Relaxed structures: InB3N2As2

In InB3N2As2, every As atom was replaced by P or Sb. Each began in the structure of InB3N2As2, and the atoms and the lattice relaxed within its symmetry.

InB3N2As2 (Pmm2), unstable to distortion according to a learned potential, relaxed in r2SCAN+rVV10 (VASP):
{"group": "Pmm2", "cell": {"a": 3.182, "b": 6.717, "c": 5.66}, "sites": [["As", "1a", 0, 0, 0.3464], ["As", "1c", 0.5, 0, 0.8454], ["B", "1a", 0, 0, 0.0165], ["B", "1c", 0.5, 0, 0.5147], ["B", "1d", 0.5, 0.5, 0.4709], ["In", "1b", 0, 0.5, 0.982], ["N", "1b", 0, 0.5, 0.6026], ["N", "1d", 0.5, 0.5, 0.2215]]}

InB3N2As2 (Pmm2), unstable to distortion according to a learned potential, relaxed in rev-vdW-DF2 (VASP):
{"group": "Pmm2", "cell": {"a": 3.198, "b": 6.652, "c": 5.698}, "sites": [["As", "1a", 0, 0, 0.3469], ["As", "1c", 0.5, 0, 0.8456], ["B", "1a", 0, 0, 0.0171], ["B", "1c", 0.5, 0, 0.5152], ["B", "1d", 0.5, 0.5, 0.4708], ["In", "1b", 0, 0.5, 0.9814], ["N", "1b", 0, 0.5, 0.6006], ["N", "1d", 0.5, 0.5, 0.2223]]}

InB3N2P2 (Pmm2), unstable to distortion according to a learned potential, relaxed in rev-vdW-DF2 (VASP):
{"group": "Pmm2", "cell": {"a": 3.074, "b": 6.635, "c": 5.533}, "sites": [["B", "1a", 0, 0, 0.0154], ["B", "1c", 0.5, 0, 0.5138], ["B", "1d", 0.5, 0.5, 0.4777], ["In", "1b", 0, 0.5, 0.9794], ["N", "1b", 0, 0.5, 0.6016], ["N", "1d", 0.5, 0.5, 0.2238], ["P", "1a", 0, 0, 0.3446], ["P", "1c", 0.5, 0, 0.8437]]}

InB3N2Sb2 (Pmm2), unstable to distortion according to a learned potential, relaxed in rev-vdW-DF2 (VASP):
{"group": "Pmm2", "cell": {"a": 3.52, "b": 6.255, "c": 6.104}, "sites": [["B", "1a", 0, 0, 0.0449], ["B", "1c", 0.5, 0, 0.5432], ["B", "1d", 0.5, 0.5, 0.4264], ["In", "1b", 0, 0.5, 0.9644], ["N", "1b", 0, 0.5, 0.5688], ["N", "1d", 0.5, 0.5, 0.1973], ["Sb", "1a", 0, 0, 0.3795], ["Sb", "1c", 0.5, 0, 0.8754]]}

InB3N2Sb2 (Pmm2), held on the lattice of InB3N2As2, relaxed in r2SCAN+rVV10 (VASP):
{"group": "Pmm2", "cell": {"a": 3.183, "b": 6.711, "c": 5.659}, "sites": [["B", "1a", 0, 0, 0.0142], ["B", "1c", 0.5, 0, 0.5129], ["B", "1d", 0.5, 0.5, 0.4738], ["In", "1b", 0, 0.5, 0.9848], ["N", "1b", 0, 0.5, 0.6051], ["N", "1d", 0.5, 0.5, 0.2244], ["Sb", "1a", 0, 0, 0.3437], ["Sb", "1c", 0.5, 0, 0.8411]]}

InB3N2Sb2 (Pmm2), held on the lattice of InB3N2As2, relaxed in rev-vdW-DF2 (VASP):
{"group": "Pmm2", "cell": {"a": 3.199, "b": 6.647, "c": 5.696}, "sites": [["B", "1a", 0, 0, 0.0153], ["B", "1c", 0.5, 0, 0.514], ["B", "1d", 0.5, 0.5, 0.4733], ["In", "1b", 0, 0.5, 0.9837], ["N", "1b", 0, 0.5, 0.6025], ["N", "1d", 0.5, 0.5, 0.2247], ["Sb", "1a", 0, 0, 0.3446], ["Sb", "1c", 0.5, 0, 0.8419]]}
